Relaxed structures: Cd4Hg2SSe5

A uniaxial stress strained Cd4Hg2SSe5 along [0001]. Positive strain is tensile. Indices refer to the conventional cell of the ordered crystal (P3m1). The atoms and the rest of the lattice relaxed, so that the only stress is the imposed one.

Cd4Hg2SSe5 (P3m1), relaxed in PBE (VASP):
{"group": "P3m1", "cell": {"a": 4.372, "c": 21.422}, "sites": [["Cd", "1a", 0, 0, 0.1689], ["Cd", "1a", 0, 0, 0.5044], ["Cd", "1a", 0, 0, 0.8295], ["Cd", "1b", "1/3", "2/3", 0.3368], ["Hg", "1b", "1/3", "2/3", 0.0002], ["Hg", "1b", "1/3", "2/3", 0.6606], ["S", "1a", 0, 0, 0.6249], ["Se", "1a", 0, 0, 0.2944], ["Se", "1a", 0, 0, 0.9556], ["Se", "1b", "1/3", "2/3", 0.1266], ["Se", "1b", "1/3", "2/3", 0.4622], ["Se", "1b", "1/3", "2/3", 0.7879]]}

Cd4Hg2SSe5 (P3m1), -1% uniaxial strain along [0001], relaxed in r2SCAN (VASP):
{"group": "P3m1", "cell": {"a": 4.34, "c": 20.959}, "sites": [["Cd", "1a", 0, 0, 0.1679], ["Cd", "1a", 0, 0, 0.5039], ["Cd", "1a", 0, 0, 0.8291], ["Cd", "1b", "1/3", "2/3", 0.336], ["Hg", "1b", "1/3", "2/3", 0.6605], ["Hg", "1b", "1/3", "2/3", 0.9994], ["S", "1a", 0, 0, 0.6256], ["Se", "1a", 0, 0, 0.2947], ["Se", "1a", 0, 0, 0.9561], ["Se", "1b", "1/3", "2/3", 0.127], ["Se", "1b", "1/3", "2/3", 0.4627], ["Se", "1b", "1/3", "2/3", 0.7885]]}

Cd4Hg2SSe5 (P3m1), -1% uniaxial strain along [0001], relaxed in LDA (GPAW):
{"group": "P3m1", "cell": {"a": 4.243, "c": 20.539}, "sites": [["Cd", "1a", 0, 0, 0.1687], ["Cd", "1a", 0, 0, 0.5039], ["Cd", "1a", 0, 0, 0.8289], ["Cd", "1b", "1/3", "2/3", 0.3364], ["Hg", "1b", "1/3", "2/3", 0.6597], ["Hg", "1b", "1/3", "2/3", 0.9999], ["S", "1a", 0, 0, 0.6253], ["Se", "1a", 0, 0, 0.295], ["Se", "1a", 0, 0, 0.9556], ["Se", "1b", "1/3", "2/3", 0.1274], ["Se", "1b", "1/3", "2/3", 0.4627], ["Se", "1b", "1/3", "2/3", 0.7883]]}

Cd4Hg2SSe5 (P3m1), -0.5% uniaxial strain along [0001], relaxed in r2SCAN (VASP):
{"group": "P3m1", "cell": {"a": 4.333, "c": 21.065}, "sites": [["Cd", "1a", 0, 0, 0.1682], ["Cd", "1a", 0, 0, 0.5041], ["Cd", "1a", 0, 0, 0.8295], ["Cd", "1b", "1/3", "2/3", 0.3363], ["Hg", "1b", "1/3", "2/3", 0.6608], ["Hg", "1b", "1/3", "2/3", 0.9997], ["S", "1a", 0, 0, 0.6254], ["Se", "1a", 0, 0, 0.2945], ["Se", "1a", 0, 0, 0.9559], ["Se", "1b", "1/3", "2/3", 0.1267], ["Se", "1b", "1/3", "2/3", 0.4625], ["Se", "1b", "1/3", "2/3", 0.7883]]}

Cd4Hg2SSe5 (P3m1), -0.5% uniaxial strain along [0001], relaxed in LDA (GPAW):
{"group": "P3m1", "cell": {"a": 4.236, "c": 20.642}, "sites": [["Cd", "1a", 0, 0, 0.1689], ["Cd", "1a", 0, 0, 0.5041], ["Cd", "1a", 0, 0, 0.8292], ["Cd", "1b", "1/3", "2/3", 0.3366], ["Hg", "1b", "1/3", "2/3", 0.0002], ["Hg", "1b", "1/3", "2/3", 0.66], ["S", "1a", 0, 0, 0.625], ["Se", "1a", 0, 0, 0.2947], ["Se", "1a", 0, 0, 0.9554], ["Se", "1b", "1/3", "2/3", 0.1271], ["Se", "1b", "1/3", "2/3", 0.4624], ["Se", "1b", "1/3", "2/3", 0.788]]}

Cd4Hg2SSe5 (P3m1), +0.5% uniaxial strain along [0001], relaxed in r2SCAN (VASP):
{"group": "P3m1", "cell": {"a": 4.319, "c": 21.277}, "sites": [["Cd", "1a", 0, 0, 0.1686], ["Cd", "1a", 0, 0, 0.5046], ["Cd", "1a", 0, 0, 0.83], ["Cd", "1b", "1/3", "2/3", 0.3367], ["Hg", "1b", "1/3", "2/3", 0.0003], ["Hg", "1b", "1/3", "2/3", 0.6614], ["S", "1a", 0, 0, 0.6248], ["Se", "1a", 0, 0, 0.294], ["Se", "1a", 0, 0, 0.9555], ["Se", "1b", "1/3", "2/3", 0.1262], ["Se", "1b", "1/3", "2/3", 0.4619], ["Se", "1b", "1/3", "2/3", 0.7878]]}

Cd4Hg2SSe5 (P3m1), +0.5% uniaxial strain along [0001], relaxed in LDA (GPAW):
{"group": "P3m1", "cell": {"a": 4.222, "c": 20.85}, "sites": [["Cd", "1a", 0, 0, 0.1694], ["Cd", "1a", 0, 0, 0.5045], ["Cd", "1a", 0, 0, 0.8298], ["Cd", "1b", "1/3", "2/3", 0.3371], ["Hg", "1b", "1/3", "2/3", 0.0007], ["Hg", "1b", "1/3", "2/3", 0.6606], ["S", "1a", 0, 0, 0.6244], ["Se", "1a", 0, 0, 0.2942], ["Se", "1a", 0, 0, 0.955], ["Se", "1b", "1/3", "2/3", 0.1266], ["Se", "1b", "1/3", "2/3", 0.4619], ["Se", "1b", "1/3", "2/3", 0.7876]]}

Cd4Hg2SSe5 (P3m1), +1% uniaxial strain along [0001], relaxed in r2SCAN (VASP):
{"group": "P3m1", "cell": {"a": 4.313, "c": 21.383}, "sites": [["Cd", "1a", 0, 0, 0.1688], ["Cd", "1a", 0, 0, 0.5048], ["Cd", "1a", 0, 0, 0.8302], ["Cd", "1b", "1/3", "2/3", 0.3369], ["Hg", "1b", "1/3", "2/3", 0.0006], ["Hg", "1b", "1/3", "2/3", 0.6616], ["S", "1a", 0, 0, 0.6246], ["Se", "1a", 0, 0, 0.2937], ["Se", "1a", 0, 0, 0.9553], ["Se", "1b", "1/3", "2/3", 0.126], ["Se", "1b", "1/3", "2/3", 0.4617], ["Se", "1b", "1/3", "2/3", 0.7876]]}

Cd4Hg2SSe5 (P3m1), +1% uniaxial strain along [0001], relaxed in LDA (GPAW):
{"group": "P3m1", "cell": {"a": 4.215, "c": 20.953}, "sites": [["Cd", "1a", 0, 0, 0.1696], ["Cd", "1a", 0, 0, 0.5047], ["Cd", "1a", 0, 0, 0.83], ["Cd", "1b", "1/3", "2/3", 0.3373], ["Hg", "1b", "1/3", "2/3", 0.001], ["Hg", "1b", "1/3", "2/3", 0.6609], ["S", "1a", 0, 0, 0.6242], ["Se", "1a", 0, 0, 0.2939], ["Se", "1a", 0, 0, 0.9548], ["Se", "1b", "1/3", "2/3", 0.1263], ["Se", "1b", "1/3", "2/3", 0.4616], ["Se", "1b", "1/3", "2/3", 0.7873]]}

Cd4Hg2SSe5 (P3m1), +1% uniaxial strain along [0001], relaxed in PBE (VASP):
{"group": "P3m1", "cell": {"a": 4.359, "c": 21.643}, "sites": [["Cd", "1a", 0, 0, 0.1693], ["Cd", "1a", 0, 0, 0.5048], ["Cd", "1a", 0, 0, 0.8299], ["Cd", "1b", "1/3", "2/3", 0.3372], ["Hg", "1b", "1/3", "2/3", 0.0007], ["Hg", "1b", "1/3", "2/3", 0.6611], ["S", "1a", 0, 0, 0.6244], ["Se", "1a", 0, 0, 0.2939], ["Se", "1a", 0, 0, 0.9552], ["Se", "1b", "1/3", "2/3", 0.1261], ["Se", "1b", "1/3", "2/3", 0.4617], ["Se", "1b", "1/3", "2/3", 0.7874]]}

Cd4Hg2SSe5 (P3m1), +1% uniaxial strain along [0001], other dimensions held, relaxed in r2SCAN (VASP):
{"group": "P3m1", "cell": {"a": 4.326, "c": 21.383}, "sites": [["Cd", "1a", 0, 0, 0.1687], ["Cd", "1a", 0, 0, 0.5046], ["Cd", "1a", 0, 0, 0.8301], ["Cd", "1b", "1/3", "2/3", 0.3368], ["Hg", "1b", "1/3", "2/3", 0.0004], ["Hg", "1b", "1/3", "2/3", 0.6615], ["S", "1a", 0, 0, 0.6247], ["Se", "1a", 0, 0, 0.2938], ["Se", "1a", 0, 0, 0.9554], ["Se", "1b", "1/3", "2/3", 0.1261], ["Se", "1b", "1/3", "2/3", 0.4618], ["Se", "1b", "1/3", "2/3", 0.7877]]}

Cd4Hg2SSe5 (P3m1), +1% uniaxial strain along [0001], other dimensions held, relaxed in LDA (GPAW):
{"group": "P3m1", "cell": {"a": 4.229, "c": 20.953}, "sites": [["Cd", "1a", 0, 0, 0.1695], ["Cd", "1a", 0, 0, 0.5046], ["Cd", "1a", 0, 0, 0.8299], ["Cd", "1b", "1/3", "2/3", 0.3372], ["Hg", "1b", "1/3", "2/3", 0.0008], ["Hg", "1b", "1/3", "2/3", 0.6608], ["S", "1a", 0, 0, 0.6243], ["Se", "1a", 0, 0, 0.2941], ["Se", "1a", 0, 0, 0.9549], ["Se", "1b", "1/3", "2/3", 0.1265], ["Se", "1b", "1/3", "2/3", 0.4617], ["Se", "1b", "1/3", "2/3", 0.7875]]}
